Relaxed structures: CsAgCl2

In CsAgCl2, every Ag atom was replaced by Na or K. Each began in the structure of CsAgCl2, and the atoms and the lattice relaxed within its symmetry.

CsAgCl2 (Cmcm), relaxed in PBEsol (VASP):
{"group": "Cmcm", "cell": {"a": 4.371, "b": 18.879, "c": 5.538}, "sites": [["Ag", "4c", 0, 0.1993, 0.75], ["Cl", "4c", 0, 0.068, 0.75], ["Cl", "4c", 0, 0.2281, 0.25], ["Cs", "4c", 0, 0.4134, 0.75]]}

CsAgCl2 (Cmcm), relaxed in revPBE+D3(BJ) (CP2K):
{"group": "Cmcm", "cell": {"a": 4.453, "b": 19.419, "c": 5.67}, "sites": [["Ag", "4c", 0, 0.2003, 0.75], ["Cl", "4c", 0, 0.0692, 0.75], ["Cl", "4c", 0, 0.2272, 0.25], ["Cs", "4c", 0, 0.4137, 0.75]]}

CsNaCl2 (Cmcm), relaxed in PBEsol (VASP):
{"group": "Cmcm", "cell": {"a": 4.28, "b": 20.06, "c": 5.578}, "sites": [["Cl", "4c", 0, 0.0704, 0.75], ["Cl", "4c", 0, 0.2113, 0.25], ["Cs", "4c", 0, 0.4264, 0.75], ["Na", "4c", 0, 0.2048, 0.75]]}

CsKCl2 (Cmcm), relaxed in PBEsol (VASP):
{"group": "Cmcm", "cell": {"a": 4.29, "b": 21.492, "c": 6.008}, "sites": [["Cl", "4c", 0, 0.0613, 0.75], ["Cl", "4c", 0, 0.1983, 0.25], ["Cs", "4c", 0, 0.4334, 0.75], ["K", "4c", 0, 0.2003, 0.75]]}

CsKCl2 (Cmcm), relaxed in revPBE+D3(BJ) (CP2K):
{"group": "Cmcm", "cell": {"a": 4.401, "b": 22.058, "c": 6.134}, "sites": [["Cl", "4c", 0, 0.0627, 0.75], ["Cl", "4c", 0, 0.2005, 0.25], ["Cs", "4c", 0, 0.4312, 0.75], ["K", "4c", 0, 0.2002, 0.75]]}

CsKCl2 (Cmcm), held on the lattice of CsAgCl2, relaxed in PBEsol (VASP):
{"group": "Cmcm", "cell": {"a": 4.371, "b": 18.878, "c": 5.538}, "sites": [["Cl", "4c", 0, 0.0585, 0.75], ["Cl", "4c", 0, 0.1969, 0.25], ["Cs", "4c", 0, 0.4317, 0.75], ["K", "4c", 0, 0.205, 0.75]]}

CsKCl2 (Cmcm), held on the lattice of CsAgCl2, relaxed in revPBE+D3(BJ) (CP2K):
{"group": "Cmcm", "cell": {"a": 4.453, "b": 19.419, "c": 5.669}, "sites": [["Cl", "4c", 0, 0.0578, 0.75], ["Cl", "4c", 0, 0.2014, 0.25], ["Cs", "4c", 0, 0.4285, 0.75], ["K", "4c", 0, 0.2022, 0.75]]}
